Relaxed structures: Cd3ZnSe4

In Cd3ZnSe4, one Se atom in 16 was replaced by S, As or Sb. All runs used one cell of 32 atoms, in which the atoms and the lattice relaxed.

S substituting for Se in Cd3ZnSe4 (P-43m), 1 in 16, relaxed in PBEsol (Quantum ESPRESSO):
{"group": "R3m", "cell": {"a": 16.854, "c": 10.308}, "sites": [["Cd", "9b", 0.083, 0.166, 0.168], ["Cd", "9b", 0.1614, 0.0807, 0.8299], ["Cd", "18c", 0.0006, 0.2507, 0.4995], ["S", "3a", 0, 0, 0.7377], ["Se", "9b", 0.0002, 0.5001, 0.738], ["Se", "9b", 0.0787, 0.1573, 0.4228], ["Se", "9b", 0.1742, 0.0871, 0.0852], ["Se", "18c", 0.008, 0.2528, 0.7542], ["Zn", "3a", 0, 0, 0.5101], ["Zn", "9b", 0.1669, 0.3337, 0.8327]]}

As substituting for Se in Cd3ZnSe4 (P-43m), 1 in 16, relaxed in PBEsol (Quantum ESPRESSO):
{"group": "R3m", "cell": {"a": 16.872, "c": 10.348}, "sites": [["As", "3a", 0, 0, 0.7351], ["Cd", "9b", 0.0833, 0.1666, 0.1652], ["Cd", "9b", 0.1616, 0.0808, 0.8324], ["Cd", "18c", 0.0003, 0.2495, 0.5013], ["Se", "9b", 0.0793, 0.1586, 0.4189], ["Se", "9b", 0.1669, 0.3338, 0.0713], ["Se", "9b", 0.1754, 0.0877, 0.0867], ["Se", "18c", 0.0076, 0.2539, 0.7551], ["Zn", "3a", 0, 0, 0.5032], ["Zn", "9b", 0.0004, 0.5002, 0.5]]}

Sb substituting for Se in Cd3ZnSe4 (P-43m), 1 in 16, relaxed in PBEsol (Quantum ESPRESSO):
{"group": "R3m", "cell": {"a": 16.932, "c": 10.422}, "sites": [["Cd", "9b", 0.0838, 0.1676, 0.6638], ["Cd", "9b", 0.1706, 0.0853, 0.3388], ["Cd", "18c", 0.0846, 0.4174, 0.668], ["Sb", "3a", 0, 0, 0.2351], ["Se", "9b", 0.0802, 0.1603, 0.9159], ["Se", "9b", 0.1669, 0.3339, 0.5707], ["Se", "9b", 0.1763, 0.0881, 0.5905], ["Se", "18c", 0.008, 0.2555, 0.2541], ["Zn", "3a", 0, 0, 0.9892], ["Zn", "9b", 0.0012, 0.5006, 0.0012]]}
